La2Mn5C4 (Fmmm)

The starting structure is that of La2Rh5B4 (Fmmm), with Rh replaced by Mn, and B replaced by C.

VASP relaxed the atoms and the lattice in PBE, with PBE PAW potentials (C, Mn_pv, La), a 520 eV cutoff, Gaussian smearing of 0.1 eV and 7×7×7 k-points along the computed cell's own vectors. The spins are collinear and spin–orbit coupling is left out, so no moment has an orbital part. An atom's moment is the part within a sphere round it, so the atoms' moments needn't add up to the cell's. In a test, such moments on V to Ni lay typically 0.2 to 0.4 μB from measured ordered moments. In a test, a search of spin orders like the one below ended with antiparallel spins for three in four known antiferromagnets, and with parallel ones for seven in eight ferromagnets.

Computing times, on virtual CPUs of a shared server
Method | k-points | Work | Runs | Total CPU time
PBE (VASP) | 7×7×7 | 1 cell of 11 atoms, relaxed | 7 | 7.9 h
A total includes any relaxation, mostly from another method's geometry, and further runs for band edges, spin states, other properties or references, whose cells and meshes can differ.

The PBE formation energy is against the pure elements, each relaxed by the same method, and has no fitted corrections. In a test on known compounds, such values lay typically 0.05 eV per atom from measured enthalpies, and over 0.18 in one case of ten. It doesn't show whether the crystal is stable against other compounds.

The crystal is orthorhombic (Fmmm). Its 11-atom cell in extended XYZ format, in Å:
11
Lattice="0 5.0504 5.2098 2.4904 0 5.2098 2.4904 5.0504 0" pbc="T T T"
C 2.49 6.665 6.598
C 2.49 3.436 3.821
C 2.49 6.665 3.821
C 2.49 3.436 6.598
Mn 3.736 7.576 7.815
Mn 1.245 2.525 5.21
Mn 2.49 5.05 5.21
Mn 1.245 2.525 0
Mn 1.245 2.525 2.605
La 2.49 5.05 8.859
La 2.49 5.05 1.561

Spin moments in μB, in the same order of atoms:
PBE: −0.06 −0.06 −0.06 −0.06 0.60 1.84 0.07 1.84 0.60 −0.03 −0.03

Net spin moment of the 11-atom cell: PBE gives 4.72 μB
Formation energy: PBE gives −0.123 eV/atom
Volume: PBE gives 11.91 Å³ per atom

In PBE the state given has parallel spins, and no gap or one of under 0.1 eV. Its spins started with sizes of 4 μB on Mn. The crystal was first relaxed from a start with parallel spins, and two other patterns of signs were then tried at that geometry. The first state is the one given. The nearest other had antiparallel spins that cancel, and lay 11 meV per atom of Mn above it. An order that wasn't tried may lie lower. The relaxation kept the symmetry of the atoms and their starting spins. Any distortions of under 0.02 Å were then averaged out.